Relaxed structures: PdAu3

One point defect at a time was put into PdAu3: Au vacancy; Pd-on-Au antisite; B interstitial. The perfect cell has 32 atoms. Its lattice was held, and the atoms relaxed.

A neutral Au vacancy in PdAu3 (Pm-3m), 32-atom cell, relaxed in PBEsol (VASP):
{"group": "P4/mmm", "cell": {"a": 8.055, "c": 8.055}, "sites": [["Au", "1b", 0, 0, 0.5], ["Au", "1c", 0.5, 0.5, 0], ["Au", "1d", 0.5, 0.5, 0.5], ["Au", "2e", 0, 0.5, 0.5], ["Au", "2f", 0, 0.5, 0], ["Au", "8s", 0, 0.245, 0.2437], ["Au", "8t", 0.2484, 0.5, 0.2508], ["Pd", "4j", 0.2495, 0.2495, 0], ["Pd", "4k", 0.2482, 0.2482, 0.5]]}

A neutral Pd-on-Au antisite in PdAu3 (Pm-3m), 32-atom cell, relaxed in PBEsol (VASP):
{"group": "P4/mmm", "cell": {"a": 8.055, "c": 8.055}, "sites": [["Au", "1b", 0, 0, 0.5], ["Au", "1c", 0.5, 0.5, 0], ["Au", "1d", 0.5, 0.5, 0.5], ["Au", "2e", 0, 0.5, 0.5], ["Au", "2f", 0, 0.5, 0], ["Au", "8s", 0, 0.2482, 0.2475], ["Au", "8t", 0.2494, 0.5, 0.2503], ["Pd", "1a", 0, 0, 0], ["Pd", "4j", 0.25, 0.25, 0], ["Pd", "4k", 0.2494, 0.2494, 0.5]]}

A neutral B interstitial in PdAu3 (Pm-3m), 32-atom cell, relaxed in PBEsol (VASP):
{"group": "P4/mmm", "cell": {"a": 8.055, "c": 8.055}, "sites": [["Au", "4l", 0, 0.2452, 0], ["Au", "4m", 0, 0.2497, 0.5], ["Au", "4n", 0.2339, 0.5, 0], ["Au", "4o", 0.2498, 0.5, 0.5], ["Au", "8r", 0.2483, 0.2483, 0.2519], ["B", "1c", 0.5, 0.5, 0], ["Pd", "2g", 0, 0, 0.2525], ["Pd", "2h", 0.5, 0.5, 0.2509], ["Pd", "4i", 0, 0.5, 0.2535]]}
